Relaxed structures: NiAs2

Films of NiAs2 with (001) faces were cut to different thicknesses. Each has the bulk's composition, and bare surfaces. The in-plane lattice was held at the bulk's, and all atoms relaxed.

NiAs2 (C2/c), relaxed in PBEsol (VASP):
{"group": "C2/c", "cell": {"a": 6.597, "b": 5.924, "c": 5.935, "beta": 118.06}, "sites": [["As", "8f", 0.212, 0.3947, 0.3349], ["Ni", "4c", 0.25, 0.25, 0]]}

The (001) surface of NiAs2 (C2/c), 5.2 Å film, relaxed in PBEsol (VASP):
6
Lattice="4.4337 0.0014 0 -0.4768 4.4085 0 0 0 17.3497" pbc="T T F"
As 1.534 1.711 6.595
Ni 2.241 3.879 7.58
As 3.692 1.67 7.898
As 0.98 4.097 9.446
Ni 3.34 2.877 9.779
As 1.224 1.953 10.751

The (001) surface of NiAs2 (C2/c), 7.9 Å film, relaxed in PBEsol (VASP):
9
Lattice="4.4337 0.0014 0 -0.4768 4.4085 0 0 0 19.9685" pbc="T T F"
As 1.009 3.109 6.679
Ni 1.64 0.959 7.428
As 3.808 1.726 7.902
As 0.964 3.948 9.233
Ni 3.537 2.797 9.984
As 1.676 1.645 10.735
As 3.265 3.867 12.067
Ni 1.476 0.225 12.54
As 1.63 2.483 13.289

The (001) surface of NiAs2 (C2/c), 10.5 Å film, relaxed in PBEsol (VASP):
12
Lattice="4.4337 0.0014 0 -0.4768 4.4085 0 0 0 22.5879" pbc="T T F"
As 1.233 2.473 6.651
Ni 1.977 0.311 7.231
As 3.838 1.411 8.061
As 0.506 4.09 9.127
Ni 3.685 2.529 10.145
As 1.826 1.343 10.784
As 3.217 4.076 11.804
Ni 0.239 1.642 12.442
As 1.656 3.057 13.46
As 3.544 1.675 14.527
Ni 2.174 4.115 15.356
As -0.031 3.607 15.937

The (001) surface of NiAs2 (C2/c), 13.1 Å film, relaxed in PBEsol (VASP):
15
Lattice="4.4337 0.0014 0 -0.4768 4.4085 0 0 0 25.2066" pbc="T T F"
As 1.456 2.484 6.722
Ni 2.191 0.323 7.313
As 4.039 1.443 8.126
As 0.689 4.109 9.188
Ni 3.941 2.514 10.251
As 1.992 1.404 10.82
As 3.289 4.158 11.757
Ni 0.52 1.523 12.603
As 1.709 3.299 13.449
As 3.482 1.644 14.386
Ni 1.533 0.534 14.956
As -0.125 3.346 16.018
As 1.435 1.605 17.081
Ni 3.283 2.725 17.894
As 4.019 0.564 18.485
